Relaxed structures: PdAu8Zn6

Films of PdAu8Zn6 were cut with (0001) or (10-11) faces. Each has the bulk's composition, and bare surfaces. Indices refer to the conventional cell of the ordered crystal (R-3). On the hexagonal axes of the simpler crystal in which Pd and Au aren't told apart, (0001) is of the type {0001}. The in-plane lattice was held at the bulk's, and all atoms relaxed.

PdAu8Zn6 (R-3), relaxed in PBEsol:
{"group": "R-3", "cell": {"a": 7.41, "c": 15.838}, "sites": [["Au", "6c", 0, 0, 0.3269], ["Au", "18f", 0, 0.3329, 0.1143], ["Pd", "3a", 0, 0, 0], ["Zn", "18f", 0.0023, 0.6625, 0.7226]]}

The (0001) surface of PdAu8Zn6 (R-3), 10.6 Å film, relaxed in r2SCAN:
30
Lattice="7.4654 0 0 -3.7327 6.4652 0 0 0 21.8996" pbc="T T F"
Au 2.537 0.029 6.751
Au 6.172 2.182 6.751
Au 2.489 4.254 6.751
Zn 1.211 2.174 7.111
Zn -2.455 4.329 7.111
Zn 1.244 6.427 7.111
Au 0 0 7.861
Pd 0 4.31 8.107
Au 3.733 2.155 8.291
Zn -1.399 2.646 9.576
Zn 2.141 3.931 9.576
Zn -0.742 6.354 9.576
Au 5.506 0.039 9.888
Au 1.014 1.677 9.888
Au 4.678 4.749 9.888
Au -0.945 1.716 12.011
Au 2.719 4.788 12.011
Au -1.774 6.426 12.011
Zn 4.475 0.112 12.324
Zn 1.592 2.534 12.324
Zn 5.131 3.82 12.324
Au 0 4.31 13.608
Pd 3.733 2.155 13.793
Au 0 0 14.039
Zn 2.489 0.038 14.789
Zn 6.188 2.136 14.789
Zn 2.522 4.291 14.789
Au 1.243 2.212 15.149
Au -2.439 4.283 15.149
Au 1.196 6.436 15.149

The (0001) surface of PdAu8Zn6 (R-3), 10.6 Å film, relaxed in PBEsol:
30
Lattice="7.4097 0 0 -3.7049 6.417 0 0 0 21.8996" pbc="T T F"
Au 2.517 0.036 6.79
Au 6.12 2.162 6.79
Au 2.477 4.219 6.79
Zn 1.201 2.16 7.146
Zn -2.434 4.296 7.146
Zn 1.233 6.377 7.146
Au 0 0 7.869
Pd 0 4.278 8.109
Au 3.705 2.139 8.319
Zn -1.38 2.652 9.604
Zn 2.098 3.895 9.604
Zn -0.718 6.286 9.604
Au 5.495 0.059 9.887
Au 1.008 1.628 9.887
Au 4.611 4.73 9.887
Au -0.906 1.687 12.013
Au 2.697 4.789 12.013
Au -1.791 6.358 12.013
Zn 4.422 0.131 12.296
Zn 1.607 2.522 12.296
Zn 5.085 3.764 12.296
Au 0 4.278 13.58
Pd 3.705 2.139 13.79
Au 0 0 14.03
Zn 2.472 0.04 14.754
Zn 6.139 2.121 14.754
Zn 2.504 4.257 14.754
Au 1.227 2.198 15.11
Au -2.415 4.255 15.11
Au 1.188 6.381 15.11
